Tetragonal W5Ni4Sb4 from first principles

The starting structure is that of Nb5Pd4As4 (I4/m), with Pd replaced by Ni, As replaced by Sb, and Nb replaced by W.

Method
VASP relaxed the atoms and the lattice in PBE, with PBE PAW potentials (Ni_pv, Sb, W_sv), a 520 eV cutoff, Gaussian smearing of 0.1 eV and 7×7×7 k-points along the computed cell's own vectors. The spins are collinear and spin–orbit coupling is left out, so no moment has an orbital part. An atom's moment is the part within a sphere round it, so the atoms' moments needn't add up to the cell's.

Computing times, on virtual CPUs of a shared server
Method | k-points | Work | Runs | Total CPU time
PBE (VASP) | 7×7×7 | 1 cell of 13 atoms, relaxed | 9 | 16 h
A total includes any relaxation, mostly from another method's geometry, and further runs for band edges, spin states, other properties or references, whose cells and meshes can differ.

A machine-learned potential finds that the relaxed structure, once disturbed, distorts and gains about 61 meV per atom or more. The PBE formation energy is against the pure elements, each relaxed by the same method, and has no fitted corrections. In a test on known compounds, such values lay typically 0.05 eV per atom from measured enthalpies, and over 0.18 in one case of ten.

Results
Property | Method and value
Net spin moment of the 13-atom cell | PBE gives 0.00 μB
Formation energy | PBE gives 0.324 eV/atom
Volume | PBE gives 16.73 Å³ per atom

In PBE the state given has no atom with a moment of 0.1 μB or more, and no gap or one of under 0.1 eV. Its spins started with sizes of 1.5 μB on Ni. The crystal was first relaxed from a start with parallel spins, and two other patterns of signs were then tried at that geometry. Both ended with much the same moments as the first. An order that wasn't tried may lie lower. The relaxation kept the symmetry of the atoms and their starting spins. Any distortions of under 0.02 Å were then averaged out.

As the formation energy is positive, the crystal is unstable against its elements in this method.

Structure
The crystal is tetragonal, I4/m (No. 87), with a = 9.982 Å, c = 4.365 Å. These and the sites are of the conventional cell, and the computed one has 13 atoms.

Element | Site | Position | Spin moment in PBE (μB)
Ni | 8h | 0.1156, 0.4543, 0 | 0.00
Sb | 8h | 0.2728, 0.0849, 0 | 0.00
W | 8h | 0.3977, 0.3431, 0 | 0.00
W | 2a | 0, 0, 0 | 0.00